Relaxed structures: KAgZrF6

The amount of Br in KAgZrF6 was varied, by putting it in place of one F atom in cells of 54, 27 and 18 atoms. In each cell the atoms and the lattice relaxed.

KAgZrF6 (P312), relaxed in PBEsol0:
{"group": "P312", "cell": {"a": 6.009, "c": 5.299}, "sites": [["Ag", "1d", "1/3", "2/3", 0.5], ["F", "6l", 0.3921, 0.0553, 0.7113], ["K", "1a", 0, 0, 0], ["Zr", "1f", "2/3", "1/3", 0.5]]}

Br substituting for F in KAgZrF6 (P312), 2.78% Br, relaxed in PBEsol:
54
Lattice="0.063 10.4098 -0.0185 8.9918 -5.1503 -0.1064 -5.8792 -0.0176 -10.839" pbc="T T T"
K 3.167 5.228 -10.946
F -1.908 0.429 -9.472
F -2.001 3.311 -9.497
F 0.917 5.571 -9.471
F 3.874 0.159 -9.45
F 1.46 1.712 -9.394
F -5.001 8.17 -9.382
F 0.991 -2.01 -9.326
F -1.561 7.118 -9.267
F -4.463 1.625 -9.22
Ag 0.313 3.568 -8.395
Zr 3.152 1.637 -8.281
Zr -2.68 1.863 -8.345
Zr 0.178 6.991 -8.213
Ag -2.882 8.673 -8.17
Ag 3.157 -1.801 -8.117
F 4.834 1.55 -7.203
F -1.016 1.944 -7.217
F -3.569 3.234 -7.158
F 1.89 6.843 -7.151
F 2.274 0.24 -7.116
F 2.383 3.113 -7.135
F -0.621 5.489 -7.126
F -0.487 8.375 -6.961
Br -3.425 0.028 -6.449
K 0.037 0.093 -5.471
K 2.702 5.08 -5.358
K -2.831 5.167 -5.432
F 4.347 -3.5 -3.867
F 6.808 -1.979 -3.87
F 3.794 0.308 -3.917
F 1.337 1.841 -3.863
F 3.814 3.195 -3.886
F 0.645 5.477 -3.869
F -1.718 7.016 -3.85
F 0.844 8.379 -3.912
F 7.018 -4.827 -3.689
Ag 2.97 -1.718 -2.871
Ag 5.947 3.588 -2.878
Zr 5.991 -3.407 -2.701
Zr 3.011 1.739 -2.73
Zr -0.042 7.004 -2.731
Ag -0.004 3.468 -2.585
F 4.705 1.764 -1.657
F 8.134 3.273 -1.682
F 1.691 7.003 -1.696
F 5.062 -1.976 -1.622
F 2.151 0.3 -1.62
F 2.2 3.186 -1.571
F -0.785 5.549 -1.552
F 5.237 5.55 -1.583
F 7.592 -3.238 -1.475
K 6.091 -0.013 -0.127
K 2.983 5.364 -0.089

Br substituting for F in KAgZrF6 (P312), 2.78% Br, relaxed in PBEsol0:
54
Lattice="0.0582 10.4278 -0.0017 9.0234 -5.1638 -0.1138 -5.8974 -0.032 -10.6858" pbc="T T T"
K 3.182 5.223 -10.8
F -2.004 3.267 -9.351
F 3.901 0.164 -9.305
F -1.934 0.401 -9.312
F 1.481 1.7 -9.272
F 0.964 5.581 -9.305
F 0.986 -2.017 -9.188
F -1.533 7.07 -9.156
F -5.029 8.182 -9.236
F -4.467 1.62 -9.087
Ag 0.296 3.553 -8.307
Zr 3.156 1.634 -8.162
Zr -2.7 1.839 -8.201
Zr 0.178 6.988 -8.089
Ag -2.892 8.652 -8.102
Ag 3.171 -1.817 -8.03
F 4.832 1.574 -7.09
F -1.033 1.93 -7.108
F 2.297 0.233 -7.016
F 2.366 3.103 -7.047
F -3.582 3.215 -7.045
F -0.6 5.483 -7.018
F 1.866 6.893 -7.007
F -0.549 8.366 -6.878
Br -3.443 -0.01 -6.347
K 0.032 0.068 -5.398
K -2.844 5.174 -5.352
K 2.7 5.083 -5.289
F 3.805 0.31 -3.86
F 4.377 -3.489 -3.796
F 6.828 -1.98 -3.796
F 1.35 1.828 -3.803
F 3.814 3.194 -3.835
F 0.659 5.492 -3.793
F -1.707 7.016 -3.787
F 0.838 8.381 -3.836
F 7.047 -4.815 -3.628
Ag 5.975 3.594 -2.89
Ag 2.977 -1.732 -2.827
Zr 3.024 1.739 -2.696
Zr -0.043 7.007 -2.671
Zr 6.016 -3.409 -2.647
Ag -0.001 3.474 -2.545
F 8.159 3.266 -1.662
F 5.079 -1.998 -1.577
F 2.185 0.296 -1.596
F 4.716 1.782 -1.643
F 5.269 5.547 -1.554
F 1.676 7.006 -1.641
F 2.203 3.169 -1.546
F -0.797 5.559 -1.515
F 7.613 -3.234 -1.441
K 6.091 -0.002 -0.125
K 3.002 5.342 -0.088

Br substituting for F in KAgZrF6 (P312), 5.56% Br, relaxed in PBEsol:
27
Lattice="5.9082 0.0808 5.377 -3.0492 5.1244 5.5637 -3.2514 -5.3136 5.6346" pbc="T T T"
F -0.966 -2.094 3.956
F -1.394 1.844 4.022
Br 2.243 0.127 4.327
K -0.708 -0.043 5.668
F 0.617 -1.99 6.905
F -2.38 2.783 7.131
F -1.827 -3.593 7.183
F -2.753 -0.051 7.241
F 3.815 0.428 7.152
F 1.1 1.847 7.208
Ag 2.825 -1.573 7.966
Zr -0.045 -3.442 8.082
Zr 2.858 1.864 8.217
Ag -0.292 3.397 8.285
Zr -3.295 1.521 8.417
Ag -3.198 -1.965 8.636
F 1.586 -3.345 9.241
F -0.882 -1.998 9.239
F 2.166 0.327 9.349
F -1.538 1.383 9.364
F 2.094 3.244 9.423
F -4.143 0.144 9.615
K 2.624 -5.198 11.036
K -0.044 -0.113 10.976
F -2.301 0.247 12.546
F 0.939 1.702 12.649
F 0.459 -2.097 12.658

Br substituting for F in KAgZrF6 (P312), 5.56% Br, relaxed in PBEsol0:
27
Lattice="5.9175 0.0879 5.3038 -3.066 5.1536 5.5075 -3.2554 -5.3051 5.5495" pbc="T T T"
F -1.005 -2.109 3.89
F -1.425 1.879 4.019
Br 2.253 0.124 4.284
K -0.709 -0.067 5.574
F 0.627 -2.008 6.797
F -1.825 -3.559 7.079
F 3.849 0.47 7.089
F 1.139 1.855 7.103
F -2.42 2.848 7.068
F -2.731 0.004 7.159
Ag 2.832 -1.547 7.804
Zr -0.054 -3.432 7.975
Zr 2.865 1.887 8.131
Ag -0.296 3.401 8.154
Zr -3.316 1.553 8.312
Ag -3.207 -1.944 8.516
F 1.586 -3.318 9.092
F -0.882 -1.987 9.108
F 2.167 0.353 9.23
F -1.572 1.446 9.266
F 2.064 3.271 9.292
F -4.143 0.17 9.496
K -0.072 -0.088 10.836
K 2.625 -5.175 10.864
F -2.354 0.264 12.41
F 0.474 -2.059 12.516
F 0.941 1.724 12.479

Br substituting for F in KAgZrF6 (P312), 8.33% Br, relaxed in PBEsol:
18
Lattice="6.1025 0.152 -0.2622 -2.9196 5.1081 0.0351 -0.4632 -0.1956 11.1947" pbc="T T T"
F 3.857 0.374 1.135
F 4.046 3.218 1.137
F 1.437 1.864 1.549
Zr 3.313 1.857 2.342
Ag 0.259 3.403 2.816
F 4.969 1.599 3.407
F 2.651 3.256 3.611
Br 2.232 0.104 4.206
K 2.499 5.077 5.571
F 3.392 3.031 7.106
F 0.883 1.641 7.207
F 3.407 0.143 7.324
Zr 2.556 1.663 8.338
Ag -0.516 3.277 8.427
F 4.262 1.795 9.415
F 1.719 0.253 9.513
F 1.737 3.119 9.459
K -0.415 -0.106 11.147

Br substituting for F in KAgZrF6 (P312), 8.33% Br, relaxed in PBEsol0:
18
Lattice="6.117 0.1386 -0.2571 -2.9376 5.1298 0.0507 -0.4616 -0.1588 11.0521" pbc="T T T"
F 4.071 3.212 1.137
F 3.897 0.372 1.173
F 1.471 1.852 1.479
Zr 3.299 1.867 2.321
Ag 0.235 3.408 2.738
F 4.943 1.67 3.402
F 2.595 3.276 3.536
Br 2.233 0.114 4.155
K 2.497 5.109 5.513
F 3.395 3.059 7.036
F 0.892 1.669 7.144
F 3.421 0.18 7.241
Zr 2.567 1.687 8.245
Ag -0.512 3.317 8.335
F 4.263 1.816 9.312
F 1.741 0.273 9.401
F 1.745 3.132 9.355
K -0.416 -0.085 10.999
